Relaxed structures: TiTaNiAl5

In TiTaNiAl5, one Al atom in 20 (next to 8 Al and 4 Ta) was replaced by Ge or Cd. All runs used one cell of 32 atoms, in which the atoms and the lattice relaxed.

Ge substituting for Al (next to 8 Al and 4 Ta) in TiTaNiAl5 (P4/mmm), 1 in 20, spin-polarized, relaxed in r2SCAN:
{"group": "I4/mmm", "cell": {"a": 7.569, "c": 16.894}, "sites": [["Al", "2a", 0, 0, 0], ["Al", "4c", 0, 0.5, 0], ["Al", "16n", 0, 0.2499, 0.1297], ["Al", "16n", 0, 0.2507, 0.3671], ["Ge", "2b", 0, 0, 0.5], ["Ni", "8f", 0.25, 0.25, 0.25], ["Ta", "8h", 0.2449, 0.2449, 0.5], ["Ti", "4d", 0, 0.5, 0.25], ["Ti", "4e", 0, 0, 0.2488]]}

Ge substituting for Al (next to 8 Al and 4 Ta) in TiTaNiAl5 (P4/mmm), 1 in 20, spin-polarized, relaxed in PBEsol:
{"group": "I4/mmm", "cell": {"a": 7.546, "c": 16.857}, "sites": [["Al", "2b", 0, 0, 0.5], ["Al", "4c", 0, 0.5, 0], ["Al", "16n", 0, 0.25, 0.3701], ["Al", "16n", 0, 0.2505, 0.1332], ["Ge", "2a", 0, 0, 0], ["Ni", "8f", 0.25, 0.25, 0.25], ["Ta", "8h", 0.2447, 0.2447, 0], ["Ti", "4d", 0, 0.5, 0.25], ["Ti", "4e", 0, 0, 0.2513]]}

Ge substituting for Al (next to 8 Al and 4 Ta) in TiTaNiAl5 (P4/mmm), 1 in 20, spin-polarized, relaxed in HSE06 (doubtful):
{"group": "I4/mmm", "cell": {"a": 7.61, "c": 16.96}, "sites": [["Al", "2b", 0, 0, 0.5], ["Al", "4c", 0, 0.5, 0], ["Al", "16n", 0, 0.2492, 0.3707], ["Al", "16n", 0, 0.25, 0.132], ["Ge", "2a", 0, 0, 0], ["Ni", "8f", 0.25, 0.25, 0.25], ["Ta", "8h", 0.2455, 0.2455, 0], ["Ti", "4d", 0, 0.5, 0.25], ["Ti", "4e", 0, 0, 0.251]]}

Cd substituting for Al (next to 8 Al and 4 Ta) in TiTaNiAl5 (P4/mmm), 1 in 20, spin-polarized, relaxed in r2SCAN:
{"group": "I4/mmm", "cell": {"a": 7.641, "c": 16.818}, "sites": [["Al", "2a", 0, 0, 0], ["Al", "4c", 0, 0.5, 0], ["Al", "16n", 0, 0.2493, 0.1311], ["Al", "16n", 0, 0.2519, 0.3696], ["Cd", "2b", 0, 0, 0.5], ["Ni", "8f", 0.25, 0.25, 0.25], ["Ta", "8h", 0.2422, 0.2422, 0], ["Ti", "4d", 0, 0.5, 0.25], ["Ti", "4e", 0, 0, 0.2509]]}

Cd substituting for Al (next to 8 Al and 4 Ta) in TiTaNiAl5 (P4/mmm), 1 in 20, spin-polarized, relaxed in PBEsol:
{"group": "I4/mmm", "cell": {"a": 7.619, "c": 16.755}, "sites": [["Al", "2b", 0, 0, 0.5], ["Al", "4c", 0, 0.5, 0], ["Al", "16n", 0, 0.2495, 0.3686], ["Al", "16n", 0, 0.2518, 0.1306], ["Cd", "2a", 0, 0, 0], ["Ni", "8f", 0.25, 0.25, 0.25], ["Ta", "8h", 0.2423, 0.2423, 0.5], ["Ti", "4d", 0, 0.5, 0.25], ["Ti", "4e", 0, 0, 0.249]]}

Cd substituting for Al (next to 8 Al and 4 Ta) in TiTaNiAl5 (P4/mmm), 1 in 20, spin-polarized, relaxed in HSE06 (doubtful):
{"group": "I4/mmm", "cell": {"a": 7.696, "c": 16.844}, "sites": [["Al", "2a", 0, 0, 0], ["Al", "4c", 0, 0.5, 0], ["Al", "16n", 0, 0.2503, 0.1307], ["Al", "16n", 0, 0.2531, 0.3703], ["Cd", "2b", 0, 0, 0.5], ["Ni", "8f", 0.25, 0.25, 0.25], ["Ta", "8h", 0.2422, 0.2422, 0], ["Ti", "4d", 0, 0.5, 0.25], ["Ti", "4e", 0, 0, 0.2509]]}
